Relaxed structures: LaAg2Sn

In LaAg2Sn, one Sn atom in 8 was replaced by Ge or Pb. All runs used one cell of 32 atoms, in which the atoms and the lattice relaxed.

LaAg2Sn (P63/mmc), relaxed in PBEsol:
{"group": "P6_3/mmc", "cell": {"a": 4.769, "c": 9.426}, "sites": [["Ag", "4f", "1/3", "2/3", 0.0945], ["La", "2d", "1/3", "2/3", 0.75], ["Sn", "2a", 0, 0, 0]]}

LaAg2Sn (P63/mmc), relaxed in HSE06:
{"group": "P6_3/mmc", "cell": {"a": 4.819, "c": 9.657}, "sites": [["Ag", "4f", "1/3", "2/3", 0.0935], ["La", "2d", "1/3", "2/3", 0.75], ["Sn", "2a", 0, 0, 0]]}

Ge substituting for Sn in LaAg2Sn (P63/mmc), 1 in 8, relaxed in r2SCAN:
{"group": "P-3m1", "cell": {"a": 9.576, "c": 9.656}, "sites": [["Ag", "2d", "1/3", "2/3", 0.0991], ["Ag", "2d", "1/3", "2/3", 0.4096], ["Ag", "6i", 0.1618, 0.3236, 0.9096], ["Ag", "6i", 0.1679, 0.3358, 0.5954], ["Ge", "1a", 0, 0, 0], ["La", "2d", "1/3", "2/3", 0.7586], ["La", "6i", 0.1659, 0.3318, 0.2508], ["Sn", "1b", 0, 0, 0.5], ["Sn", "3e", 0, 0.5, 0], ["Sn", "3f", 0, 0.5, 0.5]]}

Ge substituting for Sn in LaAg2Sn (P63/mmc), 1 in 8, relaxed in PBEsol:
{"group": "P-3m1", "cell": {"a": 9.492, "c": 9.442}, "sites": [["Ag", "2d", "1/3", "2/3", 0.0989], ["Ag", "2d", "1/3", "2/3", 0.4097], ["Ag", "6i", 0.1618, 0.3236, 0.9094], ["Ag", "6i", 0.1677, 0.3354, 0.5957], ["Ge", "1a", 0, 0, 0], ["La", "2d", "1/3", "2/3", 0.7577], ["La", "6i", 0.166, 0.332, 0.2509], ["Sn", "1b", 0, 0, 0.5], ["Sn", "3e", 0, 0.5, 0], ["Sn", "3f", 0, 0.5, 0.5]]}

Ge substituting for Sn in LaAg2Sn (P63/mmc), 1 in 8, relaxed in HSE06:
{"group": "P-3m1", "cell": {"a": 9.59, "c": 9.675}, "sites": [["Ag", "2d", "1/3", "2/3", 0.0983], ["Ag", "2d", "1/3", "2/3", 0.4108], ["Ag", "6i", 0.162, 0.324, 0.9106], ["Ag", "6i", 0.1679, 0.3358, 0.5943], ["Ge", "1a", 0, 0, 0], ["La", "2d", "1/3", "2/3", 0.7589], ["La", "6i", 0.1658, 0.3317, 0.251], ["Sn", "1b", 0, 0, 0.5], ["Sn", "3e", 0, 0.5, 0], ["Sn", "3f", 0, 0.5, 0.5]]}

Pb substituting for Sn in LaAg2Sn (P63/mmc), 1 in 8, relaxed in r2SCAN:
{"group": "P-3m1", "cell": {"a": 9.647, "c": 9.638}, "sites": [["Ag", "2d", "1/3", "2/3", 0.0914], ["Ag", "2d", "1/3", "2/3", 0.4016], ["Ag", "6i", 0.1657, 0.3314, 0.5936], ["Ag", "6i", 0.1704, 0.3408, 0.9025], ["La", "2d", "1/3", "2/3", 0.743], ["La", "6i", 0.167, 0.334, 0.2488], ["Pb", "1a", 0, 0, 0], ["Sn", "1b", 0, 0, 0.5], ["Sn", "3e", 0, 0.5, 0], ["Sn", "3f", 0, 0.5, 0.5]]}

Pb substituting for Sn in LaAg2Sn (P63/mmc), 1 in 8, relaxed in PBEsol:
{"group": "P-3m1", "cell": {"a": 9.568, "c": 9.408}, "sites": [["Ag", "2d", "1/3", "2/3", 0.0914], ["Ag", "2d", "1/3", "2/3", 0.4018], ["Ag", "6i", 0.1658, 0.3316, 0.5934], ["Ag", "6i", 0.1703, 0.3406, 0.9025], ["La", "2d", "1/3", "2/3", 0.7437], ["La", "6i", 0.167, 0.334, 0.2487], ["Pb", "1a", 0, 0, 0], ["Sn", "1b", 0, 0, 0.5], ["Sn", "3e", 0, 0.5, 0], ["Sn", "3f", 0, 0.5, 0.5]]}

Pb substituting for Sn in LaAg2Sn (P63/mmc), 1 in 8, relaxed in HSE06:
{"group": "P-3m1", "cell": {"a": 9.666, "c": 9.64}, "sites": [["Ag", "2d", "1/3", "2/3", 0.0904], ["Ag", "2d", "1/3", "2/3", 0.4027], ["Ag", "6i", 0.1657, 0.3314, 0.5927], ["Ag", "6i", 0.1702, 0.3403, 0.9035], ["La", "2d", "1/3", "2/3", 0.7431], ["La", "6i", 0.1672, 0.3344, 0.2488], ["Pb", "1a", 0, 0, 0], ["Sn", "1b", 0, 0, 0.5], ["Sn", "3e", 0, 0.5, 0], ["Sn", "3f", 0, 0.5, 0.5]]}
